Relaxed structures: Fe3Pt4Ni5

One point defect at a time was put into Fe3Pt4Ni5: Fe-on-Ni antisite (next to 4 Fe, 6 Ni and 2 Pt); Pt vacancy. The perfect cell has 24 atoms. Its lattice was held, and the atoms relaxed.

Fe3Pt4Ni5 (P2/m), spin-polarized, relaxed in PBEsol (VASP):
{"group": "P2/m", "cell": {"a": 5.302, "b": 3.568, "c": 8.291, "beta": 108.65}, "sites": [["Fe", "1d", 0.5, 0, 0], ["Fe", "2m", 0.1748, 0, 0.3496], ["Ni", "1a", 0, 0, 0], ["Ni", "1f", 0, 0.5, 0.5], ["Ni", "1h", 0.5, 0.5, 0.5], ["Ni", "2m", 0.327, 0, 0.6541], ["Pt", "2n", 0.1619, 0.5, 0.8244], ["Pt", "2n", 0.3378, 0.5, 0.1756]]}

A neutral Fe-on-Ni antisite (next to 4 Fe, 6 Ni and 2 Pt) in Fe3Pt4Ni5 (P2/m), 24-atom cell, spin-polarized, relaxed in PBEsol (VASP):
{"group": "C2/m", "cell": {"a": 10.604, "b": 7.137, "c": 8.291, "beta": 108.65}, "sites": [["Fe", "2c", 0, 0, 0.5], ["Fe", "4e", 0.25, 0.25, 0], ["Fe", "8j", 0.0872, 0.2501, 0.3492], ["Ni", "2d", 0, 0.5, 0.5], ["Ni", "4g", 0, 0.2497, 0], ["Ni", "4i", 0.2496, 0, 0.4993], ["Ni", "8j", 0.1636, 0.2514, 0.654], ["Pt", "4i", 0.081, 0, 0.8247], ["Pt", "4i", 0.0814, 0.5, 0.8243], ["Pt", "4i", 0.1682, 0, 0.1754], ["Pt", "4i", 0.1687, 0.5, 0.1751]]}

A neutral Pt vacancy in Fe3Pt4Ni5 (P2/m), 24-atom cell, spin-polarized, relaxed in PBEsol (VASP):
23
Lattice="5.3018 0 3.5685 -5.3018 0 3.5685 2.6509 -7.8554 0" pbc="T T T"
Pt 1.334 -6.48 1.784
Pt 3.995 -6.488 1.784
Ni 1.332 -3.9 1.784
Pt -1.326 -1.381 1.784
Pt 1.373 -1.38 1.784
Fe 5.232 -2.684 3.498
Fe 2.712 -0.065 3.506
Fe -2.642 -5.112 3.571
Ni -0.003 -5.123 3.568
Fe 2.66 -5.112 3.566
Ni 5.299 -5.123 3.569
Ni -2.644 -2.699 3.578
Fe -0.07 -2.684 3.639
Ni 2.657 -2.699 3.558
Fe -2.59 -0.065 3.631
Ni -0.011 -0.022 3.584
Pt 1.34 -6.506 5.353
Pt 3.987 -6.509 5.353
Ni -1.333 -3.899 5.353
Ni 1.303 -3.919 5.353
Ni 3.97 -3.925 5.353
Pt 1.27 -1.377 5.353
Ni -0.011 -0.022 7.122
